Crystal record: MgPbZn2Te4 (Amm2)

This crystal was built from MgCdZn2Te4 (Amm2; itself made from ZnTe by substitution) by replacing Cd by Pb.

Structure relaxed by HSE06 in the program VASP. Relaxed separately: r2SCAN (VASP) and the machine-learned potential PET-MAD-S 1.6.

Computing times, on virtual CPUs of a shared AMD EPYC server
Method | k-points | One run
HSE06 (VASP) | 4×2×2 | 5 min on 6 CPUs
r2SCAN (VASP) | 6×4×4 | 7.9 min on 2 CPUs
LAK (VASP) | 6×4×4 | 16 min on 1 CPU
ωB97X (VASP) | 3×2×2 | 3.1 min on 4 CPUs
PET-MAD-S 1.6 | n/a | under 1 s on 1 CPU
One run is the wall time to compute the 8-atom cell from scratch, at fixed geometry with those k-points, plus any analysis of its bands, orbitals and charges, which differs between methods. Semilocal runs correct the energies, forces and stresses of HSE06 (VASP) for a coarse k-mesh, and a single run's time leaves them out.

A machine-learned potential finds that this structure, once disturbed, distorts and gains at least 13 meV per atom. Spin-orbit coupling is left out of the properties listed below, though the crystal holds Pb and Te. The HSE06 k-mesh is coarse, which can put its gap about 0.05 eV off.

The crystal is orthorhombic (Amm2). Its primitive cell in extended XYZ format, in Å:
8
Lattice="4.4897 0 0 0 4.6048 6.6759 0 -4.6048 6.6759" pbc="T T T"
Mg 0 0 3.319
Zn 2.245 -2.315 6.671
Zn 2.245 2.315 6.671
Pb 0 0 10.071
Te 0 -2.101 5.215
Te 0 2.101 5.215
Te 2.245 0 8.022
Te 2.245 0 1.546

At 0 K, PET-MAD-S 1.6 finds almost no stiffness against one strain.

Band gap (eV): HSE06 gives 0.90, r2SCAN gives 0.63
Formation energy (eV/atom): HSE06 gives −0.550, r2SCAN gives −0.535, PET-MAD-S 1.6 gives −0.570
Volume per atom (Å³): HSE06 gives 34.50, r2SCAN gives 34.26, PET-MAD-S 1.6 gives 34.06
Harmonic-mean electron mass (m_e): HSE06 gives 0.195
Harmonic-mean hole mass (m_e): HSE06 gives 0.48, r2SCAN gives 0.48

In HSE06 the gap is indirect; the conduction edge is mainly Zn s and Te s. ωB97X typically makes a semiconductor's gap 4.2 eV too wide. The hybrid ωB97X in the program VASP disagrees on the band gap, giving 4.58 eV. PBEsol in the program VASP disagrees on the band gap, giving 0.22 eV.